Relaxed structures: RbKLa2Te4

A uniaxial stress strained RbKLa2Te4 along [001]. Positive strain is tensile. Indices refer to the conventional cell of the ordered crystal (C2/m). On the hexagonal axes of the simpler crystal in which K and Rb aren't told apart, [001] is of the type <10-10>. The atoms and the rest of the lattice relaxed, so that the only stress is the imposed one.

RbKLa2Te4 (C2/m), +0.5% uniaxial strain along [001], relaxed in PBE (VASP):
{"group": "C2/m", "cell": {"a": 16.978, "b": 4.732, "c": 8.246, "beta": 99.4}, "sites": [["K", "2a", 0, 0, 0], ["La", "4i", 0.2485, 0, 0.7501], ["Rb", "2d", 0, 0.5, 0.5], ["Te", "4i", 0.1436, 0.5, 0.8852], ["Te", "4i", 0.1461, 0, 0.3786]]}

RbKLa2Te4 (C2/m), +1% uniaxial strain along [001], relaxed in PBE (VASP):
{"group": "C2/m", "cell": {"a": 16.96, "b": 4.727, "c": 8.287, "beta": 99.59}, "sites": [["K", "2a", 0, 0, 0], ["La", "4i", 0.2485, 0, 0.7502], ["Rb", "2d", 0, 0.5, 0.5], ["Te", "4i", 0.1437, 0.5, 0.8852], ["Te", "4i", 0.1462, 0, 0.3787]]}

RbKLa2Te4 (C2/m), +1.5% uniaxial strain along [001], relaxed in PBE (VASP):
{"group": "C2/m", "cell": {"a": 16.942, "b": 4.721, "c": 8.328, "beta": 99.77}, "sites": [["K", "2a", 0, 0, 0], ["La", "4i", 0.2486, 0, 0.7502], ["Rb", "2d", 0, 0.5, 0.5], ["Te", "4i", 0.1438, 0.5, 0.8853], ["Te", "4i", 0.1463, 0, 0.3788]]}

RbKLa2Te4 (C2/m), +1.5% uniaxial strain along [001], other dimensions held, relaxed in PBE (VASP):
{"group": "C2/m", "cell": {"a": 17.002, "b": 4.738, "c": 8.328, "beta": 99.35}, "sites": [["K", "2a", 0, 0, 0], ["La", "4i", 0.2486, 0, 0.7502], ["Rb", "2d", 0, 0.5, 0.5], ["Te", "4i", 0.1442, 0.5, 0.886], ["Te", "4i", 0.1468, 0, 0.3798]]}
